Y3BiO4S2 (Amm2)

Y3BiO4S2 was modelled from Bi2O2Se (I4/mmm) by replacing 75% of the Bi by Y in an ordered pattern, then replacing Se by S.

The geometry is from PBEsol (VASP, 520 eV cutoff) under symmetry constraints. Single-point runs followed with the hybrid HSEsol (VASP).

Computing times, on virtual CPUs of a shared server
Method | k-points | One run
PBEsol (VASP) | 5×6×6 | 3.1 min on 1 CPU
TPSS (VASP) | 5×6×6 | 7.4 min on 1 CPU
HSEsol (VASP) | 3×3×3 | 14 min on 2 CPUs
One run is the wall time to compute the 10-atom cell from scratch, at fixed geometry with those k-points, plus any analysis of its bands, orbitals and charges, which differs between methods.

A machine-learned potential finds that this structure, once disturbed, distorts and gains at least 53 meV per atom. Spin-orbit coupling is left out of the properties listed below, though the crystal holds Bi. The formation energy's elemental references include the S8 molecule.

The crystal is orthorhombic (Amm2). Its primitive cell in fractional coordinates:
a, b, c = 5.303, 5.309, 6.444 Å; α, β, γ = 114.33°, 90°, 90°
O 0.75 0.0024 0.5033
O 0.25 0.5009 0.5033
O 0.75 0.5009 0.5033
O 0.25 0.0024 0.5033
S 0 0.9939 0.9878
S 0.5 0.4916 0.9832
Y 0 0.3547 0.7094
Y 0.5 0.8506 0.7012
Y 0.5 0.1543 0.3085
Bi 0 0.6483 0.2967

Bi has 4 O at 2.24 Å.

At 0 K, PBEsol finds it unstable against strain.

Property | PBEsol | HSEsol
Band gap (eV) | 2.26 | 3.23
Formation energy (eV/atom) | −2.642 | n/a
Volume per atom (Å³) | 16.53 | n/a
Mean static permittivity | 54.2 | n/a
Harmonic-mean electron mass (m_e) | 1.048 | n/a
Long-wavelength refractive index | 2.60 | n/a

In PBEsol the gap is indirect; the valence edge is mainly S p.